Relaxed structures: LaZr2NbO8

One point defect at a time was put into LaZr2NbO8: Nb-on-Zr antisite (4-fold site); La interstitial; Li interstitial. The perfect cell has 24 atoms. Its lattice was held, and the atoms relaxed.

LaZr2NbO8 (I-4), relaxed in r2SCAN (VASP):
{"group": "I-4", "cell": {"a": 5.292, "c": 10.724}, "sites": [["La", "2c", 0, 0.5, 0.25], ["Nb", "2a", 0, 0, 0], ["O", "8g", 0.1669, 0.226, 0.6436], ["O", "8g", 0.2013, 0.7779, 0.0931], ["Zr", "2b", 0, 0, 0.5], ["Zr", "2d", 0, 0.5, 0.75]]}

A neutral Nb-on-Zr antisite (4-fold site) in LaZr2NbO8 (I-4), 24-atom cell, spin-polarized, relaxed in r2SCAN (VASP):
24
Lattice="-2.6461 -2.6461 5.3621 2.6461 2.6461 5.3621 -5.2922 5.2922 0" pbc="T T T"
O -1.573 1.368 0.817
O -3.729 3.909 1.021
Zr -5.292 2.646 2.736
La -2.646 5.292 2.726
O -1.369 1.825 3.627
O -3.907 3.606 3.875
O -1.297 -1.111 4.429
O -3.995 1.111 4.429
O -1.273 4.209 4.449
O -4.019 6.375 4.449
Nb -5.311 0.057 5.344
Nb -5.273 5.235 5.344
Zr -2.618 2.711 5.372
Zr -2.674 7.873 5.372
O -1.073 1.278 6.179
O -4.21 4.029 6.384
O -1.789 -1.358 6.991
O -3.503 1.358 6.991
O -1.769 3.855 6.972
O -3.523 6.729 6.972
Nb -2.646 0 7.99
La 0 2.646 7.994
O -1.277 0.821 8.989
O -4.031 4.332 9.237

A neutral Nb-on-Zr antisite (4-fold site) in LaZr2NbO8 (I-4), 24-atom cell, spin-polarized, relaxed in PBEsol (VASP):
24
Lattice="-2.6288 -2.6288 5.3208 2.6288 2.6288 5.3208 -5.2577 5.2577 0" pbc="T T T"
O -1.56 1.374 0.813
O -3.715 3.874 1.052
Zr -5.258 2.629 2.715
La -2.629 5.258 2.713
O -1.391 1.814 3.601
O -3.906 3.612 3.88
O -1.282 -1.11 4.378
O -3.976 1.11 4.378
O -1.236 4.168 4.387
O -4.022 6.347 4.387
Nb -5.289 0.073 5.303
Zr -2.596 2.674 5.33
Nb -5.226 5.185 5.303
Zr -2.661 7.841 5.33
O -1.068 1.254 6.134
O -4.171 4.012 6.373
O -1.771 -1.358 6.923
O -3.487 1.358 6.923
O -1.736 3.844 6.897
O -3.522 6.671 6.897
Nb -2.629 0 7.936
La 0 2.629 7.925
O -1.238 0.815 8.922
O -3.981 4.275 9.201

A neutral La interstitial in LaZr2NbO8 (I-4), 24-atom cell, relaxed in r2SCAN (VASP):
25
Lattice="-2.6461 -2.6461 5.3621 2.6461 2.6461 5.3621 -5.2922 5.2922 0" pbc="T T T"
O -1.469 1.281 1.212
O -5.711 4.13 1.792
Zr 0 2.646 3.008
Zr -5.292 2.646 3.211
O -3.409 3.501 3.55
O -1.384 1.452 3.983
O -1.263 -1.243 4.235
O -4.029 1.243 4.235
O 0.92 1.365 4.575
O -0.92 3.927 4.575
La -2.646 5.292 5.346
Zr -2.636 -2.431 5.386
Nb -4.811 -0.082 5.388
Nb -0.481 0.082 5.388
Zr -2.656 2.431 5.386
O -6.074 1.433 5.773
O -4.51 3.859 5.773
O -1.177 1.365 6.574
O -1.629 -1.115 6.865
O -3.663 1.115 6.865
O -2.227 3.808 7.154
La -5.292 2.646 7.631
La 0 2.646 8.012
O -4.529 4.438 8.912
O -1.262 1.194 9.345

A neutral La interstitial in LaZr2NbO8 (I-4), 24-atom cell, relaxed in PBEsol (VASP):
25
Lattice="-2.6288 -2.6288 5.3208 2.6288 2.6288 5.3208 -5.2577 5.2577 0" pbc="T T T"
O -1.414 1.296 1.236
O -5.536 4.124 1.842
Zr 0 2.629 2.97
Zr -5.258 2.629 3.291
O -3.272 3.436 3.465
O -1.326 1.394 3.949
O -1.325 -1.218 4.189
O -3.933 1.218 4.189
O 0.909 1.43 4.678
O -0.909 3.828 4.678
Zr -2.638 -2.432 5.329
Nb -4.769 -0.079 5.346
Nb -0.489 0.079 5.346
Zr -2.62 2.432 5.329
La -2.629 5.258 5.35
O -6.014 1.492 5.573
O -4.501 3.766 5.573
O -1.215 1.332 6.556
O -1.597 -1.095 6.791
O -3.661 1.095 6.791
O -2.35 3.762 7.163
La -5.258 2.629 7.536
La 0 2.629 7.913
O -4.615 4.451 8.786
O -1.302 1.234 9.27

A neutral Li interstitial in LaZr2NbO8 (I-4), 24-atom cell, spin-polarized, relaxed in r2SCAN (VASP):
25
Lattice="-2.6461 -2.6461 5.3621 2.6461 2.6461 5.3621 -5.2922 5.2922 0" pbc="T T T"
O -3.72 3.88 0.778
O -1.532 1.375 1.079
La -2.646 0 2.685
Zr 0 2.646 2.695
Zr -5.292 2.646 2.885
O -3.682 3.493 3.7
O -1.314 1.648 3.918
O -1.183 -1.143 4.341
O -4.109 1.143 4.341
O -1.296 4.264 4.445
O -3.996 6.32 4.445
Zr -2.653 -2.595 5.361
Nb -5.19 -0.064 5.356
Nb -0.102 0.064 5.356
Zr -2.639 2.595 5.361
Li -2.646 5.292 5.6
O -4.218 4.059 6.14
O -1.114 1.272 6.441
O -1.699 -1.345 6.878
O -3.593 1.345 6.878
O -1.836 3.915 6.932
O -3.456 6.669 6.932
La -5.292 2.646 7.921
O -4.256 4.445 9.062
O -1.332 0.999 9.281

A neutral Li interstitial in LaZr2NbO8 (I-4), 24-atom cell, spin-polarized, relaxed in PBEsol (VASP):
25
Lattice="-2.6288 -2.6288 5.3208 2.6288 2.6288 5.3208 -5.2577 5.2577 0" pbc="T T T"
O -3.696 3.857 0.734
O -1.517 1.376 1.149
La -2.629 0 2.696
Zr 0 2.629 2.695
Zr -5.258 2.629 2.858
O -3.612 3.443 3.63
O -1.281 1.597 3.947
O -4.128 1.14 4.292
O -6.388 4.118 4.292
O -1.264 4.233 4.381
O -3.993 6.282 4.381
Zr -2.619 -2.584 5.326
Nb -5.135 -0.097 5.327
Nb -0.123 0.097 5.327
Zr -2.638 2.584 5.326
Li -2.629 5.258 5.528
O -4.19 4.03 6.054
O -1.111 1.253 6.47
O -1.67 -1.313 6.81
O -3.587 1.313 6.81
O -1.808 3.889 6.863
O -3.45 6.626 6.863
La -5.258 2.629 7.841
O -4.274 4.444 8.951
O -1.347 1.032 9.268
